Relaxed structures: Hg5Se2Te3

Biaxial strain was applied to Hg5Se2Te3 in the (001) plane. Positive strain is tensile. Indices refer to the conventional cell of the ordered crystal (Cm). On the cubic axes of the simpler crystal in which Se and Te aren't told apart, (001) is of the type {111}. The atoms and the rest of the lattice relaxed, so that the only stress is the imposed one.

Hg5Se2Te3 (R3m), +1% biaxial strain in the (001) plane, relaxed in PBE:
{"group": "Cm", "cell": {"a": 8.043, "b": 4.645, "c": 18.802, "beta": 98.26}, "sites": [["Hg", "2a", 0.0031, 0, 0.008], ["Hg", "2a", 0.0998, 0.5, 0.8001], ["Hg", "2a", 0.1972, 0, 0.5909], ["Hg", "2a", 0.3014, 0.5, 0.4036], ["Hg", "2a", 0.3983, 0, 0.1955], ["Se", "2a", 0.0508, 0, 0.1532], ["Se", "2a", 0.3497, 0.5, 0.5491], ["Te", "2a", 0.1515, 0.5, 0.9538], ["Te", "2a", 0.2482, 0, 0.7459], ["Te", "2a", 0.45, 0, 0.35]]}

Hg5Se2Te3 (R3m), +2% biaxial strain in the (001) plane, relaxed in PBE:
{"group": "Cm", "cell": {"a": 8.123, "b": 4.691, "c": 18.677, "beta": 98.41}, "sites": [["Hg", "2a", 0.1018, 0.5, 0.805], ["Hg", "2a", 0.1988, 0, 0.5971], ["Hg", "2a", 0.3029, 0.5, 0.4096], ["Hg", "2a", 0.4004, 0, 0.2006], ["Hg", "2a", 0.497, 0.5, 0.9927], ["Se", "2a", 0.1502, 0, 0.4504], ["Se", "2a", 0.4491, 0.5, 0.8463], ["Te", "2a", 0.0498, 0.5, 0.6493], ["Te", "2a", 0.2516, 0.5, 0.2535], ["Te", "2a", 0.3483, 0, 0.0455]]}

Hg5Se2Te3 (R3m), +3% biaxial strain in the (001) plane, relaxed in PBE:
{"group": "Cm", "cell": {"a": 8.203, "b": 4.737, "c": 18.537, "beta": 98.58}, "sites": [["Hg", "2a", 0.0028, 0, 0.0064], ["Hg", "2a", 0.0994, 0.5, 0.7988], ["Hg", "2a", 0.1971, 0, 0.5903], ["Hg", "2a", 0.3011, 0.5, 0.4022], ["Hg", "2a", 0.398, 0, 0.1946], ["Se", "2a", 0.0509, 0, 0.154], ["Se", "2a", 0.3499, 0.5, 0.5499], ["Te", "2a", 0.1519, 0.5, 0.9552], ["Te", "2a", 0.2486, 0, 0.7473], ["Te", "2a", 0.4504, 0, 0.3514]]}

Hg5Se2Te3 (R3m), +3% biaxial strain in the (001) plane, other dimensions held, relaxed in PBE:
{"group": "Cm", "cell": {"a": 8.203, "b": 4.737, "c": 18.944, "beta": 98.36}, "sites": [["Hg", "2a", 0.1016, 0.5, 0.8043], ["Hg", "2a", 0.1987, 0, 0.5968], ["Hg", "2a", 0.3028, 0.5, 0.4088], ["Hg", "2a", 0.4002, 0, 0.2003], ["Hg", "2a", 0.4971, 0.5, 0.9925], ["Se", "2a", 0.1504, 0, 0.4511], ["Se", "2a", 0.4493, 0.5, 0.8471], ["Te", "2a", 0.0498, 0.5, 0.6495], ["Te", "2a", 0.2515, 0.5, 0.2535], ["Te", "2a", 0.3485, 0, 0.0459]]}
